Crystal record: AgYZn4 (P6/mmm)

AgYZn4 was built from MgYZn4 (P6/mmm) by replacing Mg by Ag.

r2SCAN: meta-GGA DFT (our DFT code), gave the structure
HSE06: hybrid DFT (our DFT code), relaxed for itself

Computing times, on virtual CPUs of a shared AMD EPYC server
Method | k-points | One run
r2SCAN (our DFT code) | 10×10×6 | 38 s on 1 CPU
MS2 (GPAW) | 10×10×6 | not given
HISS (our DFT code) | 8×8×5 | 41 s on 4 CPUs
HSE06 (our DFT code) | 8×8×5 | 39 s on 4 CPUs
One run is the wall time to compute the 6-atom cell from scratch, at fixed geometry with those k-points, plus any analysis of its bands, orbitals and charges, which differs between methods.

The plasma energy is the unscreened one, from the bands' slopes on the Fermi surface, which was sampled on a fine grid of its own, and not on the k-mesh. It is not the plasmon's energy, which is shifted by transitions between bands. Among metals that have been measured, Drude fits to optical data mostly come within 10% of such values for simple and noble metals. They are up to about 40% lower for transition metals and their compounds, and lower still for strongly correlated ones. The mean over directions is a root mean square. The resistivity is only the part that phonons cause in a perfect, ordered crystal, by the Boltzmann equation with harmonic phonons and no thermal expansion. In tests, half of 74 compounds measured 1.1 to 2 times r2SCAN's value, or 1.2 to 2.1 times PBEsol's, in part from their defects. A quarter measured more, carbides often several times as much, and a few about a third less than was computed. The mean over directions is the inverse of the mean conductivity, and is near a polycrystal's value. HSE06 tends to make a metal's bands too wide and its moments too large, so a GGA is often nearer to measurement.

The crystal is hexagonal (P6/mmm). Its primitive cell in extended XYZ format, in Å:
6
Lattice="4.3047 0 0 -2.1524 3.728 0 0 0 6.5731" pbc="T T T"
Ag 0 0 3.287
Zn 0 2.485 1.886
Zn 2.152 1.243 4.687
Zn 2.152 1.243 1.886
Zn 0 2.485 4.687
Y 0 0 0

Formation energy (eV/atom): r2SCAN gives −0.273, HSE06 gives −0.270
Volume per atom (Å³): r2SCAN gives 17.58, HSE06 gives 18.06
Resistivity from phonons at 300 K (mean over directions), in μΩ cm: r2SCAN gives 19.6
Drude plasma energy (mean over directions), in eV: r2SCAN gives 5.96

It has no band gap in r2SCAN, and the states at the Fermi level are mainly Y d and Zn p. It has none in HISS or HSE06 either.

At 0 K, r2SCAN finds no imaginary vibration in a supercell of 192 atoms.